Relaxed structures: Hf2TaC3

One point defect at a time was put into Hf2TaC3: C vacancy (site 1 of 2); C vacancy (site 2 of 2). The perfect cell has 30 atoms. Its lattice was held, and the atoms relaxed.

Hf2TaC3 (Immm), relaxed in r2SCAN (VASP):
{"group": "Immm", "cell": {"a": 3.231, "b": 4.566, "c": 9.707}, "sites": [["C", "2b", 0, 0.5, 0.5], ["C", "4j", 0, 0.5, 0.1624], ["Hf", "4i", 0, 0, 0.1672], ["Ta", "2c", 0, 0, 0.5]]}

A neutral C vacancy (site 1 of 2) in Hf2TaC3 (Immm), 30-atom cell, relaxed in r2SCAN (VASP):
29
Lattice="-4.8461 -2.2832 -4.8534 -4.8461 -2.2832 4.8534 -6.4614 4.5663 0" pbc="T T T"
C -8.07 0.031 -3.274
Hf -11.306 2.281 -3.233
C -9.678 -2.287 -1.566
C -6.461 -2.283 -1.556
Hf -12.922 0.014 -1.61
Hf -9.692 0 -1.615
Hf -6.462 -0.014 -1.61
Hf -3.279 0.009 -1.567
C -9.706 2.287 -1.566
C -6.464 2.283 -1.584
Ta -8.155 -2.282 -0.069
Ta -11.229 2.282 -0.069
Ta -11.311 -2.294 -0.006
C -14.55 0.007 -0.015
C -11.312 0.009 0.01
C -8.072 -0.009 0.01
C -4.834 -0.007 -0.015
C -1.615 0 -0.008
Ta -8.073 2.294 -0.006
Ta -4.846 2.283 -0.01
C -9.681 -2.279 1.574
Hf -12.928 -0.06 1.627
Hf -9.692 0 1.622
Hf -3.232 0.002 1.621
Hf -6.456 0.06 1.627
C -9.703 2.279 1.574
C -6.468 2.252 1.58
C -8.074 0.001 3.269
Hf -11.259 2.274 3.287

A neutral C vacancy (site 1 of 2) in Hf2TaC3 (Immm), 30-atom cell, relaxed in PBEsol (VASP):
29
Lattice="-4.8181 -2.2704 -4.8242 -4.8181 -2.2704 4.8242 -6.4242 4.5408 0" pbc="T T T"
C -8.025 0.032 -3.254
Hf -11.241 2.268 -3.213
C -9.623 -2.274 -1.557
Hf -12.847 0.014 -1.602
Hf -9.636 0 -1.607
Hf -6.425 -0.014 -1.602
Hf -3.257 0.009 -1.56
C -9.65 2.274 -1.557
C -6.427 2.27 -1.574
C -6.424 -2.27 -1.547
Ta -8.104 -2.268 -0.066
Ta -11.168 2.268 -0.066
Ta -11.246 -2.28 -0.006
C -14.466 0.007 -0.015
C -11.247 0.01 0.009
C -8.025 -0.01 0.009
C -4.806 -0.007 -0.015
C -1.606 0 -0.008
Ta -8.026 2.28 -0.006
Ta -4.818 2.27 -0.008
C -9.624 -2.267 1.566
Hf -12.853 -0.055 1.618
Hf -9.636 0 1.613
Hf -3.214 0.002 1.612
Hf -6.419 0.055 1.618
C -6.43 2.238 1.57
C -9.648 2.267 1.566
C -8.028 0 3.25
Hf -11.197 2.262 3.264

A neutral C vacancy (site 2 of 2) in Hf2TaC3 (Immm), 30-atom cell, relaxed in r2SCAN (VASP):
{"group": "C2/m", "cell": {"a": 10.714, "b": 9.707, "c": 7.912, "beta": 119.52}, "sites": [["C", "4g", 0, 0.1635, 0], ["C", "4i", 0.102, 0, 0.402], ["C", "4i", 0.1985, 0.5, 0.8004], ["C", "8j", 0.1005, 0.3396, 0.3991], ["C", "8j", 0.1992, 0.1642, 0.8008], ["Hf", "4h", 0, 0.1694, 0.5], ["Hf", "8j", 0.102, 0.3286, 0.8975], ["Hf", "8j", 0.1991, 0.1694, 0.2974], ["Ta", "2d", 0, 0.5, 0.5], ["Ta", "4i", 0.1004, 0, 0.9001], ["Ta", "4i", 0.2143, 0.5, 0.3197]]}

A neutral C vacancy (site 2 of 2) in Hf2TaC3 (Immm), 30-atom cell, relaxed in PBEsol (VASP):
{"group": "C2/m", "cell": {"a": 10.653, "b": 9.648, "c": 7.867, "beta": 119.52}, "sites": [["C", "4g", 0, 0.1635, 0], ["C", "4i", 0.1017, 0, 0.4018], ["C", "4i", 0.1987, 0.5, 0.8004], ["C", "8j", 0.1005, 0.3395, 0.399], ["C", "8j", 0.1992, 0.1641, 0.8009], ["Hf", "4h", 0, 0.1693, 0.5], ["Hf", "8j", 0.1019, 0.3289, 0.8976], ["Hf", "8j", 0.1991, 0.1692, 0.2976], ["Ta", "2d", 0, 0.5, 0.5], ["Ta", "4i", 0.1006, 0, 0.9002], ["Ta", "4i", 0.2138, 0.5, 0.3189]]}
